Relaxed structures: Ga5AlN6

The amount of C in Ga5AlN6 was varied, by putting it in place of one N atom (site 1 of 3) in cells of 36 and 12 atoms. In each cell the atoms and the lattice relaxed.

C substituting for N (site 1 of 3) in Ga5AlN6 (P31m), 5.56% C, spin-polarized, relaxed in PBEsol (VASP):
{"group": "R3", "cell": {"a": 9.51, "c": 15.555}, "sites": [["Al", "9b", 0.0003, 0.3344, 0.5003], ["C", "3a", 0, 0, 0.7084], ["Ga", "3a", 0, 0, 0.1677], ["Ga", "3a", 0, 0, 0.5006], ["Ga", "3a", 0, 0, 0.8335], ["Ga", "9b", 0.0003, 0.6657, 0.5002], ["Ga", "9b", 0.11, 0.5541, 0.3318], ["Ga", "9b", 0.1101, 0.2222, 0.0003], ["Ga", "9b", 0.1102, 0.5541, 0.0003], ["N", "3a", 0, 0, 0.0419], ["N", "3a", 0, 0, 0.3744], ["N", "9b", 0.0003, 0.666, 0.7078], ["N", "9b", 0.0005, 0.3344, 0.7114], ["N", "9b", 0.1069, 0.5499, 0.2058], ["N", "9b", 0.1076, 0.5502, 0.5424], ["N", "9b", 0.1084, 0.5505, 0.8742]]}

C substituting for N (site 1 of 3) in Ga5AlN6 (P31m), 16.7% C, relaxed in PBEsol (VASP):
12
Lattice="0 0 -5.2222 2.7525 -4.7674 0 -5.505 0 0" pbc="T T T"
Ga -0.927 -4.766 -5.209
Ga 1.839 -3.187 -5.209
Ga -0.911 -1.581 -5.209
N -3.627 -3.211 -3.254
N -0.911 -1.536 -3.254
N -3.719 -0.021 -3.254
Ga 0 -3.178 -2.628
Ga -2.752 -1.589 -2.61
Al 0 0 -2.613
C 0 -3.178 -0.664
N 0 0 -0.698
N -2.752 -1.589 -0.645
